Relaxed structures: BaPdCuGa2

In BaPdCuGa2, one Pd atom in 6 was replaced by Ni or Au. All runs used one cell of 30 atoms, in which the atoms and the lattice relaxed.

BaPdCuGa2 (Cmme), relaxed in r2SCAN:
{"group": "Cmme", "cell": {"a": 6.185, "b": 6.234, "c": 10.966}, "sites": [["Ba", "4g", 0, 0.25, 0.7471], ["Cu", "4g", 0, 0.25, 0.3863], ["Ga", "4b", 0.25, 0, 0.5], ["Ga", "4g", 0, 0.25, 0.1137], ["Pd", "4a", 0.25, 0, 0]]}

BaPdCuGa2 (Cmme), relaxed in PBEsol:
{"group": "Cmme", "cell": {"a": 6.154, "b": 6.194, "c": 10.553}, "sites": [["Ba", "4g", 0, 0.25, 0.7478], ["Cu", "4g", 0, 0.25, 0.3775], ["Ga", "4b", 0.25, 0, 0.5], ["Ga", "4g", 0, 0.25, 0.121], ["Pd", "4a", 0.25, 0, 0]]}

Ni substituting for Pd in BaPdCuGa2 (Cmme), 1 in 6, relaxed in r2SCAN:
{"group": "C222", "cell": {"a": 6.171, "b": 18.601, "c": 11.026}, "sites": [["Ba", "4k", 0.25, 0.25, 0.2478], ["Ba", "8l", 0.2467, 0.4175, 0.7472], ["Cu", "4k", 0.25, 0.25, 0.6229], ["Cu", "8l", 0.2491, 0.0851, 0.3933], ["Ga", "2c", 0, 0.5, 0.5], ["Ga", "2d", 0, 0, 0.5], ["Ga", "4h", 0, 0.171, 0.5], ["Ga", "4h", 0, 0.3291, 0.5], ["Ga", "4k", 0.25, 0.25, 0.884], ["Ga", "8l", 0.2369, 0.0805, 0.1058], ["Ni", "2a", 0, 0, 0], ["Pd", "2b", 0, 0.5, 0], ["Pd", "4g", 0, 0.1693, 0], ["Pd", "4g", 0, 0.3346, 0]]}

Ni substituting for Pd in BaPdCuGa2 (Cmme), 1 in 6, relaxed in PBEsol:
{"group": "C222", "cell": {"a": 6.141, "b": 18.56, "c": 10.514}, "sites": [["Ba", "4k", 0.25, 0.25, 0.25], ["Ba", "8l", 0.2464, 0.4169, 0.7496], ["Cu", "4k", 0.25, 0.25, 0.6237], ["Cu", "8l", 0.2487, 0.0833, 0.377], ["Ga", "2c", 0, 0.5, 0.5], ["Ga", "2d", 0, 0, 0.5], ["Ga", "4h", 0, 0.1669, 0.5], ["Ga", "4h", 0, 0.3332, 0.5], ["Ga", "4k", 0.25, 0.25, 0.8788], ["Ga", "8l", 0.2375, 0.0804, 0.1162], ["Ni", "2a", 0, 0, 0], ["Pd", "2b", 0, 0.5, 0], ["Pd", "4g", 0, 0.1684, 0], ["Pd", "4g", 0, 0.3353, 0]]}

Au substituting for Pd in BaPdCuGa2 (Cmme), 1 in 6, relaxed in r2SCAN:
{"group": "C222", "cell": {"a": 6.282, "b": 18.711, "c": 10.841}, "sites": [["Au", "2a", 0, 0, 0], ["Ba", "4k", 0.25, 0.25, 0.2545], ["Ba", "8l", 0.2492, 0.0834, 0.7479], ["Cu", "4k", 0.25, 0.25, 0.6119], ["Cu", "8l", 0.2497, 0.4171, 0.3839], ["Ga", "2c", 0, 0.5, 0.5], ["Ga", "2d", 0, 0, 0.5], ["Ga", "4h", 0, 0.1653, 0.5], ["Ga", "4h", 0, 0.3348, 0.5], ["Ga", "4k", 0.25, 0.25, 0.8851], ["Ga", "8l", 0.2445, 0.4146, 0.1154], ["Pd", "2b", 0, 0.5, 0], ["Pd", "4g", 0, 0.168, 0], ["Pd", "4g", 0, 0.3321, 0]]}

Au substituting for Pd in BaPdCuGa2 (Cmme), 1 in 6, relaxed in PBEsol:
{"group": "C222", "cell": {"a": 6.218, "b": 18.646, "c": 10.477}, "sites": [["Au", "2a", 0, 0, 0], ["Ba", "4k", 0.25, 0.25, 0.2537], ["Ba", "8l", 0.2493, 0.0834, 0.7479], ["Cu", "4k", 0.25, 0.25, 0.6208], ["Cu", "8l", 0.2497, 0.4169, 0.3772], ["Ga", "2c", 0, 0.5, 0.5], ["Ga", "2d", 0, 0, 0.5], ["Ga", "4h", 0, 0.166, 0.5], ["Ga", "4h", 0, 0.3341, 0.5], ["Ga", "4k", 0.25, 0.25, 0.8777], ["Ga", "8l", 0.2446, 0.4145, 0.1222], ["Pd", "2b", 0, 0.5, 0], ["Pd", "4g", 0, 0.1682, 0], ["Pd", "4g", 0, 0.332, 0]]}
